Tetragonal FeGeO2 from first principles

FeGeO2 was built from SnGeO2 (C2/m; itself made from SnO by substitution) by replacing Sn by Fe.

How was it computed?
r2SCAN+rVV10: meta-GGA DFT (VASP), gave the structure
rev-vdW-DF2: plane-wave DFT (VASP), relaxed for itself

Computing times, on virtual CPUs of a shared Intel Xeon server
Method | k-points | One run
r2SCAN+rVV10 (VASP) | 11×11×5 | not given
rev-vdW-DF2 (VASP) | 11×11×5 | not given
HSE06 (VASP) | 6×6×3 | not given
PBEsol+DMFT (w2dynamics) | 12×12×6 | 6.6 min on 8 CPUs
One run is the wall time to compute the 8-atom cell from scratch, at fixed geometry with those k-points, plus any analysis of its bands, orbitals and charges, which differs between methods. DMFT's k-points and times are for primitive cells, which can have fewer atoms, and one run covers its bands and all the iterations of its loop.

A machine-learned potential finds that this structure, once disturbed, distorts and gains at least 197 meV per atom. r2SCAN+rVV10 tends to overstate a metal's moments. r2SCAN+rVV10 often misses the gap of magnetic compounds like this one. The density of states is a broadened average over interpolated bands, and can be 20% or more from the value at the Fermi level itself. Bulk FeGeO2 was computed with parallel spins. At its relaxed geometry under rev-vdW-DF2, one antiparallel start ends about 110 meV per magnetic atom lower, so the moment, gap and stability given are not the ground state's.

Where are the atoms?
The crystal is tetragonal (P4/nmm). Its primitive cell in fractional coordinates:
a, b, c = 3.764, 3.764, 7.811 Å; α, β, γ = 90°, 90°, 90°
O 0.75 0.25 0.2748
O 0.25 0.75 0.7252
O 0.75 0.25 0.7252
O 0.25 0.75 0.2748
Ge 0.75 0.75 0.849
Ge 0.25 0.25 0.151
Fe 0.75 0.75 0.3477
Fe 0.25 0.25 0.6523

What does the calculation predict?
Property | Method and value
Formation energy (eV/atom) | r2SCAN+rVV10 gives −1.072, rev-vdW-DF2 gives −0.953
Spin moment per atom (μB) | r2SCAN+rVV10 gives 1.00, rev-vdW-DF2 gives 0.83
Volume per atom (Å³) | r2SCAN+rVV10 gives 13.83, rev-vdW-DF2 gives 14.14
Density of states at E_F (states/eV per atom) | r2SCAN+rVV10 gives 0.06, rev-vdW-DF2 gives 0.55

It has no band gap in r2SCAN+rVV10, and the states at the Fermi level are mainly Fe d. Dynamical mean-field theory (PBEsol+DMFT in w2dynamics; U = 7.2 eV and J = 0.82 eV on Fe d; a static U of 8 eV on O p) describes the paramagnet at 600 K. Such results depend on U and J, and a gap is typically 0.6 eV off. The paramagnet is an insulator, whose states are 76% Fe d just below the gap and 11% just above. It has a gap of about 1.1 eV and unscreened d moments of up to 3.8 μB.